Relaxed structures: BaSrHf2O6

In BaSrHf2O6, every Hf atom was replaced by Ti or Zr. Each began in the structure of BaSrHf2O6, and the atoms and the lattice relaxed within its symmetry.

BaSrHf2O6 (Amm2), unstable to distortion according to a learned potential, relaxed in PBEsol (our DFT code):
{"group": "Amm2", "cell": {"a": 8.262, "b": 5.843, "c": 5.844}, "sites": [["Ba", "2a", 0, 0, 0.0049], ["Hf", "4c", 0.2529, 0, 0.505], ["O", "2a", 0, 0, 0.5067], ["O", "2b", 0.5, 0, 0.5097], ["O", "8f", 0.2559, 0.2493, 0.7569], ["Sr", "2b", 0.5, 0, 0.9988]]}

BaSrTi2O6 (Amm2), relaxed in PBEsol (our DFT code):
{"group": "Amm2", "cell": {"a": 7.837, "b": 5.579, "c": 5.592}, "sites": [["Ba", "2a", 0, 0, 0.0003], ["O", "2a", 0, 0, 0.5108], ["O", "2b", 0.5, 0, 0.5172], ["O", "8f", 0.2576, 0.2485, 0.2636], ["Sr", "2b", 0.5, 0, 0.9938], ["Ti", "4c", 0.2545, 0, 0.4906]]}

BaSrTi2O6 (Amm2), relaxed in RPBE (SIESTA):
{"group": "Amm2", "cell": {"a": 7.947, "b": 5.749, "c": 5.805}, "sites": [["Ba", "2a", 0, 0, 0.9952], ["O", "2a", 0, 0, 0.5145], ["O", "2b", 0.5, 0, 0.5249], ["O", "8f", 0.2583, 0.244, 0.2698], ["Sr", "2b", 0.5, 0, 0.986], ["Ti", "4c", 0.2551, 0, 0.479]]}

BaSrZr2O6 (Amm2), unstable to distortion according to a learned potential, relaxed in RPBE (SIESTA):
{"group": "Amm2", "cell": {"a": 8.458, "b": 5.982, "c": 5.992}, "sites": [["Ba", "2a", 0, 0, 0.002], ["O", "2a", 0, 0, 0.5088], ["O", "2b", 0.5, 0, 0.5169], ["O", "8f", 0.2567, 0.2479, 0.7598], ["Sr", "2b", 0.5, 0, 0.986], ["Zr", "4c", 0.2536, 0, 0.5024]]}

BaSrTi2O6 (Amm2), held on the lattice of BaSrHf2O6, relaxed in PBEsol (our DFT code):
{"group": "Amm2", "cell": {"a": 8.262, "b": 5.843, "c": 5.844}, "sites": [["Ba", "2a", 0, 0, 0.9881], ["O", "2a", 0, 0, 0.5147], ["O", "2b", 0.5, 0, 0.5261], ["O", "8f", 0.2578, 0.242, 0.2782], ["Sr", "2b", 0.5, 0, 0.9662], ["Ti", "4c", 0.2561, 0, 0.4751]]}

BaSrTi2O6 (Amm2), held on the lattice of BaSrHf2O6, relaxed in PBE (VASP):
{"group": "Amm2", "cell": {"a": 8.331, "b": 5.891, "c": 5.891}, "sites": [["Ba", "2a", 0, 0, 0.9875], ["O", "2a", 0, 0, 0.5151], ["O", "2b", 0.5, 0, 0.526], ["O", "8f", 0.258, 0.2415, 0.2781], ["Sr", "2b", 0.5, 0, 0.9682], ["Ti", "4c", 0.2563, 0, 0.4744]]}

BaSrTi2O6 (Amm2), held on the lattice of BaSrHf2O6, relaxed in RPBE (SIESTA):
{"group": "Amm2", "cell": {"a": 8.412, "b": 5.946, "c": 5.946}, "sites": [["Ba", "2a", 0, 0, 0.988], ["O", "2a", 0, 0, 0.5147], ["O", "2b", 0.5, 0, 0.5267], ["O", "8f", 0.2591, 0.2394, 0.2789], ["Sr", "2b", 0.5, 0, 0.9699], ["Ti", "4c", 0.2574, 0, 0.4713]]}
